Relaxed structures: GeBiSbS4

In GeBiSbS4, every Sb atom was replaced by Ga or In. Each began in the structure of GeBiSbS4, and the atoms and the lattice relaxed within its symmetry.

GeBiGaS4 (R3m), held on the lattice of GeBiSbS4, relaxed in rev-vdW-DF2 (VASP):
{"group": "R3m", "cell": {"a": 3.911, "c": 37.882}, "sites": [["Bi", "3a", 0, 0, 0.4213], ["Ga", "3a", 0, 0, 0.9952], ["Ge", "3a", 0, 0, 0.5755], ["S", "3a", 0, 0, 0.1277], ["S", "3a", 0, 0, 0.2996], ["S", "3a", 0, 0, 0.7024], ["S", "3a", 0, 0, 0.8782]]}
